Relaxed structures: Au8AgIn2

Films of Au8AgIn2 with (001) faces were cut to different thicknesses. Each has the bulk's composition, and bare surfaces. Indices refer to the conventional cell of the ordered crystal (Immm). The in-plane lattice was held at the bulk's, and all atoms relaxed.

Au8AgIn2 (Immm), relaxed in PBEsol:
{"group": "Immm", "cell": {"a": 3.988, "b": 8.6, "c": 11.828}, "sites": [["Ag", "2a", 0, 0, 0], ["Au", "4h", 0, 0.2567, 0.5], ["Au", "4j", 0, 0.5, 0.3251], ["Au", "8l", 0, 0.2517, 0.1642], ["In", "4i", 0, 0, 0.3547]]}

The (001) surface of Au8AgIn2 (Immm), 5.9 Å film, relaxed in r2SCAN:
11
Lattice="4.0302 0 0 0 8.6293 0 0 0 17.1371" pbc="T T F"
In 0 0 6.619
Au 2.015 2.069 6.648
Au 0 4.315 6.61
Au 2.015 6.56 6.648
Au 0 2.105 8.569
Ag 2.015 4.315 8.569
Au 0 6.524 8.569
In 0 0 10.518
Au 2.015 2.069 10.489
Au 0 4.315 10.527
Au 2.015 6.56 10.489

The (001) surface of Au8AgIn2 (Immm), 5.9 Å film, relaxed in PBEsol:
11
Lattice="3.9879 0 0 0 8.5998 0 0 0 17.1371" pbc="T T F"
Au 0 4.3 6.618
In 0 0 6.655
Au 1.994 2.108 6.662
Au 1.994 6.492 6.662
Au 0 2.121 8.569
Ag 1.994 4.3 8.569
Au 0 6.478 8.569
In 0 0 10.482
Au 1.994 2.108 10.476
Au 0 4.3 10.519
Au 1.994 6.492 10.476

The (001) surface of Au8AgIn2 (Immm), 11.8 Å film, relaxed in r2SCAN:
22
Lattice="4.0302 0 0 0 8.6293 0 0 0 23.0499" pbc="T T F"
In 0 0 6.573
Au 2.015 2.04 6.604
Au 0 4.315 6.603
Au 2.015 6.589 6.604
Au 0 2.16 8.517
Au 0 6.469 8.517
Ag 2.015 4.315 8.561
In 0 0 10.274
Au 2.015 2.14 10.479
Au 2.015 6.489 10.479
Au 0 4.315 10.652
Au 2.015 0 12.398
Au 0 2.174 12.571
Au 0 6.455 12.571
In 2.015 4.315 12.775
Ag 0 0 14.489
Au 2.015 2.155 14.533
Au 2.015 6.475 14.533
Au 2.015 0 16.447
Au 0 2.275 16.446
Au 0 6.354 16.446
In 2.015 4.315 16.477

The (001) surface of Au8AgIn2 (Immm), 11.8 Å film, relaxed in PBEsol:
22
Lattice="3.9879 0 0 0 8.5998 0 0 0 23.0499" pbc="T T F"
Au 0 4.3 6.639
In 0 0 6.653
Au 1.994 2.094 6.655
Au 1.994 6.506 6.655
Au 0 2.166 8.555
Ag 1.994 4.3 8.592
Au 0 6.434 8.555
In 0 0 10.289
Au 1.994 2.149 10.502
Au 1.994 6.45 10.502
Au 0 4.3 10.652
Au 1.994 0 12.397
Au 0 2.151 12.548
Au 0 6.449 12.548
In 1.994 4.3 12.761
Ag 0 0 14.458
Au 1.994 2.134 14.495
Au 1.994 6.466 14.495
Au 1.994 0 16.411
Au 0 2.206 16.395
In 1.994 4.3 16.397
Au 0 6.394 16.395

The (001) surface of Au8AgIn2 (Immm), 17.7 Å film, relaxed in r2SCAN:
33
Lattice="4.0302 0 0 0 8.6293 0 0 0 28.9627" pbc="T T F"
In 0 0 6.491
Au 0 4.315 6.539
Au 2.015 2.045 6.553
Au 2.015 6.584 6.553
Au 0 2.151 8.463
Ag 2.015 4.315 8.499
Au 0 6.478 8.463
In 0 0 10.228
Au 2.015 2.131 10.426
Au 2.015 6.498 10.426
Au 0 4.315 10.597
Au 2.015 0 12.373
Au 0 2.159 12.51
Au 0 6.47 12.51
In 2.015 4.315 12.707
Ag 0 0 14.481
Au 2.015 2.135 14.481
Au 2.015 6.495 14.481
In 2.015 4.315 16.255
Au 0 2.159 16.452
Au 0 6.47 16.452
Au 2.015 0 16.589
Au 0 4.315 18.366
Au 2.015 2.131 18.537
Au 2.015 6.498 18.537
In 0 0 18.735
Au 0 2.151 20.499
Ag 2.015 4.315 20.464
Au 0 6.478 20.499
Au 2.015 2.045 22.41
Au 0 4.315 22.424
Au 2.015 6.584 22.41
In 0 0 22.471

The (001) surface of Au8AgIn2 (Immm), 17.7 Å film, relaxed in PBEsol:
33
Lattice="3.9879 0 0 0 8.5998 0 0 0 28.9627" pbc="T T F"
In 0 0 6.636
Au 0 4.3 6.624
Au 1.994 2.089 6.656
Au 1.994 6.51 6.656
Au 0 2.166 8.551
Ag 1.994 4.3 8.577
Au 0 6.434 8.551
In 0 0 10.281
Au 1.994 2.143 10.496
Au 1.994 6.457 10.496
Au 0 4.3 10.638
Au 1.994 0 12.402
Au 0 2.146 12.533
Au 0 6.453 12.533
In 1.994 4.3 12.746
Ag 0 0 14.481
Au 1.994 2.102 14.481
Au 1.994 6.498 14.481
In 1.994 4.3 16.216
Au 0 2.146 16.43
Au 0 6.453 16.43
Au 1.994 0 16.561
Au 0 4.3 18.325
Au 1.994 2.143 18.467
Au 1.994 6.457 18.467
In 0 0 18.682
Au 0 2.166 20.412
Ag 1.994 4.3 20.385
Au 0 6.434 20.412
In 0 0 22.326
Au 1.994 2.089 22.307
Au 0 4.3 22.338
Au 1.994 6.51 22.307
